Orthorhombic GaAl3P2Sb2 from first principles

The starting structure is that of AlP (F-43m), with 1/2 of the P replaced by Sb and 1/4 of the Al replaced by Ga in one ordered arrangement.

How was it computed?
The geometry is from HSE06 (our DFT code, 420 eV cutoff) under symmetry constraints. Values from r2SCAN (our DFT code) and the machine-learned potential PET-MAD-S 1.6 follow a separate relaxation.

Computing times, on virtual CPUs of a shared AMD EPYC server
Method | k-points | One run
HSE06 (our DFT code) | 7×4×4 | 71 s on 2 CPUs
HSE06 (VASP) | 4×3×3 | not given
r2SCAN (our DFT code) | 7×4×4 | 50 s on 1 CPU
MN15-L (VASP) | 7×4×4 | not given
r2SCAN+D3(BJ) (our DFT code) | 7×4×4 | 26 s on 1 CPU
DD-RSH-CAM (our DFT code) | 4×2×2 | 50 s on 1 CPU
PET-MAD-S 1.6 | n/a | under 1 s on 1 CPU
One run is the wall time to compute the 8-atom cell from scratch, at fixed geometry with those k-points, plus any analysis of its bands, orbitals and charges, which differs between methods. One run of DD-RSH-CAM (our DFT code) leaves out the run for its permittivity. Semilocal runs correct the energies, forces and stresses of HSE06 (VASP) for a coarse k-mesh, and a single run's time leaves them out.

Spin-orbit coupling is left out of the properties listed below, though the crystal holds Sb. The formation energy's elemental references include orthorhombic P.

Where are the atoms?
data_GaAl3P2Sb2
_symmetry_space_group_name_H-M 'Amm2'
_symmetry_Int_Tables_number 38
_cell_length_a 4.106
_cell_length_b 8.211
_cell_length_c 11.655
_cell_angle_alpha 90
_cell_angle_beta 90
_cell_angle_gamma 90
loop_
_atom_site_label
_atom_site_fract_x
_atom_site_fract_y
_atom_site_fract_z
Al1 0 0.2513 0.2638
Al2 0.5 0 0.4854
P1 0.5 0.2506 0.3746
Ga1 0.5 0 0.988
Sb1 0 0 0.6241
Sb2 0 0 0.1256

What is known of its stability?
At 0 K, PBEsol in our DFT code finds no imaginary vibration at the zone centre.

What does the calculation predict?
Property | HSE06 | r2SCAN | PET-MAD-S 1.6
Band gap (eV) | 1.13 | 0.83 | n/a
Formation energy (eV/atom) | −0.402 | −0.397 | −0.388
Volume per atom (Å³) | 24.56 | 24.59 | 24.61
Bulk modulus (GPa) | n/a | n/a | 63

In HSE06 the gap is direct; the valence edge is mainly Sb p. LDA in the program VASP disagrees on the band gap, giving 0.40 eV. PBEsol in our DFT code disagrees on the band gap, giving 0.42 eV.